Relaxed structures: Sr3Ca4

One point defect at a time was put into Sr3Ca4: Ca vacancy (next to 8 Ca and 6 Sr); Sr vacancy (next to 6 Ca and 8 Sr). The perfect cell has 35 atoms. Its lattice was held, and the atoms relaxed.

Sr3Ca4 (I4/mmm), relaxed in PBEsol:
{"group": "I4/mmm", "cell": {"a": 4.561, "c": 30.285}, "sites": [["Ca", "4e", 0, 0, 0.1372], ["Ca", "4e", 0, 0, 0.4271], ["Sr", "2a", 0, 0, 0], ["Sr", "4e", 0, 0, 0.2904]]}

Sr3Ca4 (I4/mmm), relaxed in r2SCAN+rVV10:
{"group": "I4/mmm", "cell": {"a": 4.647, "c": 31.015}, "sites": [["Ca", "4e", 0, 0, 0.1366], ["Ca", "4e", 0, 0, 0.4272], ["Sr", "2a", 0, 0, 0], ["Sr", "4e", 0, 0, 0.2908]]}

A neutral Ca vacancy (next to 8 Ca and 6 Sr) in Sr3Ca4 (I4/mmm), 35-atom cell, relaxed in r2SCAN:
{"group": "I4", "cell": {"a": 10.415, "c": 31.382}, "sites": [["Ca", "2a", 0, 0, 0.2296], ["Ca", "2a", 0, 0, 0.3716], ["Ca", "2a", 0, 0, 0.6612], ["Ca", "8c", 0.0782, 0.3011, 0.4357], ["Ca", "8c", 0.0989, 0.2701, 0.8756], ["Ca", "8c", 0.1017, 0.3031, 0.1645], ["Ca", "8c", 0.1035, 0.3006, 0.7266], ["Sr", "2a", 0, 0, 0.0974], ["Sr", "2a", 0, 0, 0.5093], ["Sr", "2a", 0, 0, 0.7922], ["Sr", "8c", 0.095, 0.3069, 0.3022], ["Sr", "8c", 0.0984, 0.3042, 0.5891], ["Sr", "8c", 0.0986, 0.2818, 0.0067]]}

A neutral Ca vacancy (next to 8 Ca and 6 Sr) in Sr3Ca4 (I4/mmm), 35-atom cell, relaxed in PBEsol:
{"group": "I4", "cell": {"a": 10.2, "c": 30.285}, "sites": [["Ca", "2a", 0, 0, 0.2295], ["Ca", "2a", 0, 0, 0.3717], ["Ca", "2a", 0, 0, 0.6604], ["Ca", "8c", 0.0788, 0.3019, 0.4368], ["Ca", "8c", 0.0985, 0.2711, 0.8754], ["Ca", "8c", 0.1016, 0.3024, 0.1635], ["Ca", "8c", 0.1031, 0.3004, 0.7267], ["Sr", "2a", 0, 0, 0.0968], ["Sr", "2a", 0, 0, 0.5099], ["Sr", "2a", 0, 0, 0.7924], ["Sr", "8c", 0.0951, 0.3067, 0.302], ["Sr", "8c", 0.0978, 0.3045, 0.5885], ["Sr", "8c", 0.0987, 0.2805, 0.0075]]}

A neutral Ca vacancy (next to 8 Ca and 6 Sr) in Sr3Ca4 (I4/mmm), 35-atom cell, relaxed in r2SCAN+rVV10:
{"group": "I4", "cell": {"a": 10.392, "c": 31.015}, "sites": [["Ca", "2a", 0, 0, 0.2298], ["Ca", "2a", 0, 0, 0.3716], ["Ca", "2a", 0, 0, 0.6606], ["Ca", "8c", 0.0778, 0.3016, 0.4362], ["Ca", "8c", 0.0989, 0.2697, 0.8755], ["Ca", "8c", 0.1019, 0.3031, 0.1641], ["Ca", "8c", 0.1036, 0.3004, 0.7267], ["Sr", "2a", 0, 0, 0.0976], ["Sr", "2a", 0, 0, 0.5095], ["Sr", "2a", 0, 0, 0.7921], ["Sr", "8c", 0.0947, 0.307, 0.3022], ["Sr", "8c", 0.0979, 0.3045, 0.5887], ["Sr", "8c", 0.0986, 0.2804, 0.0069]]}

A neutral Sr vacancy (next to 6 Ca and 8 Sr) in Sr3Ca4 (I4/mmm), 35-atom cell, relaxed in r2SCAN:
{"group": "I4", "cell": {"a": 10.415, "c": 31.382}, "sites": [["Ca", "2a", 0, 0, 0.2348], ["Ca", "2a", 0, 0, 0.3739], ["Ca", "2a", 0, 0, 0.6653], ["Ca", "2a", 0, 0, 0.9308], ["Ca", "8c", 0.0951, 0.3106, 0.7238], ["Ca", "8c", 0.0979, 0.2689, 0.1586], ["Ca", "8c", 0.0984, 0.3047, 0.4392], ["Ca", "8c", 0.102, 0.3032, 0.8735], ["Sr", "2a", 0, 0, 0.5085], ["Sr", "2a", 0, 0, 0.7981], ["Sr", "8c", 0.0789, 0.2978, 0.5913], ["Sr", "8c", 0.0974, 0.2819, 0.0131], ["Sr", "8c", 0.1055, 0.3012, 0.3]]}

A neutral Sr vacancy (next to 6 Ca and 8 Sr) in Sr3Ca4 (I4/mmm), 35-atom cell, relaxed in PBEsol:
{"group": "I4", "cell": {"a": 10.2, "c": 30.285}, "sites": [["Ca", "2a", 0, 0, 0.2349], ["Ca", "2a", 0, 0, 0.3739], ["Ca", "2a", 0, 0, 0.6642], ["Ca", "2a", 0, 0, 0.9312], ["Ca", "8c", 0.0951, 0.3104, 0.7241], ["Ca", "8c", 0.0977, 0.3053, 0.44], ["Ca", "8c", 0.0978, 0.2686, 0.1578], ["Ca", "8c", 0.102, 0.3026, 0.8732], ["Sr", "2a", 0, 0, 0.5094], ["Sr", "2a", 0, 0, 0.798], ["Sr", "8c", 0.0792, 0.2991, 0.5905], ["Sr", "8c", 0.0976, 0.2796, 0.0137], ["Sr", "8c", 0.1048, 0.3009, 0.3]]}

A neutral Sr vacancy (next to 6 Ca and 8 Sr) in Sr3Ca4 (I4/mmm), 35-atom cell, relaxed in r2SCAN+rVV10:
{"group": "I4", "cell": {"a": 10.392, "c": 31.015}, "sites": [["Ca", "2a", 0, 0, 0.235], ["Ca", "2a", 0, 0, 0.3739], ["Ca", "2a", 0, 0, 0.6649], ["Ca", "2a", 0, 0, 0.9307], ["Ca", "8c", 0.0949, 0.3107, 0.7239], ["Ca", "8c", 0.0979, 0.2681, 0.1582], ["Ca", "8c", 0.0979, 0.3049, 0.4397], ["Ca", "8c", 0.1022, 0.3033, 0.8734], ["Sr", "2a", 0, 0, 0.5089], ["Sr", "2a", 0, 0, 0.7979], ["Sr", "8c", 0.0784, 0.2983, 0.5909], ["Sr", "8c", 0.0973, 0.2802, 0.0135], ["Sr", "8c", 0.1056, 0.3011, 0.3]]}
